Computed properties of RbCSeF3 (P21/c)

RbCSeF3 was built from RbCOF3 (P21/c) by replacing O by Se.

Method
We optimised the atoms and lattice with plane-wave PBEsol, keeping the symmetry. We then ran the hybrid HSE06 on the result. For comparison we relaxed it with r2SCAN.

Computing times, on virtual CPUs of a shared Intel Xeon (Granite Rapids) server
Method | k-points | Work | Runs | Total CPU time
r2SCAN | 4×3×2 | 2 cells of 24 atoms, relaxed, some with phonons and elastic constants | 101 | 2.5 h
HSE06 | 2×2×1 | 2 cells of 24 atoms, fixed geometry | 2 | 12 min
This crystal was computed as one of a series. A total includes any relaxation, mostly from another method's geometry, and further runs for band edges, spin states, other properties or references, whose cells and meshes can differ.

An atom moved by 1.2 Å as the cell relaxed, so its bonds may not be those that it was built with. The cell's proportions changed by 42% as it relaxed. The formation energy's elemental references include diamond-cubic C.

Properties
Property | PBEsol | HSE06 | r2SCAN
Band gap (eV) | 3.68 | 4.86 | 4.33
Formation energy (eV/atom) | −1.475 | n/a | n/a
Volume per atom (Å³) | 21.82 | n/a | 21.67
Bulk modulus (GPa) | 9 | n/a | 11
Harmonic-mean electron mass (m_e) | 0.475 | n/a | n/a
Shear modulus (GPa) | 4 | n/a | 4
Debye temperature from elasticity (K) | 135 | n/a | 134

In PBEsol the gap is direct; the valence edge is mainly Se p. The machine-learned potential SevenNet-l3i5 has no result, as it relaxes the crystal to another structure.

Stability
At 0 K, PBEsol finds no imaginary vibration at the zone centre.

Structure
data_RbCSeF3
_symmetry_space_group_name_H-M 'P21/c'
_symmetry_Int_Tables_number 14
_cell_length_a 5.85
_cell_length_b 9.528
_cell_length_c 9.69
_cell_angle_alpha 90
_cell_angle_beta 104.21
_cell_angle_gamma 90
loop_
_atom_site_label
_atom_site_fract_x
_atom_site_fract_y
_atom_site_fract_z
C1 0.2117 0.8201 0.0102
Se1 0.4081 0.6576 0.0322
F1 0.3144 0.9362 0.0821
F2 0.0075 0.8011 0.0548
F3 0.8681 0.1353 0.1288
Rb1 0.232 0.3761 0.209

Rb has 5 F at 2.97 to 3.10 Å.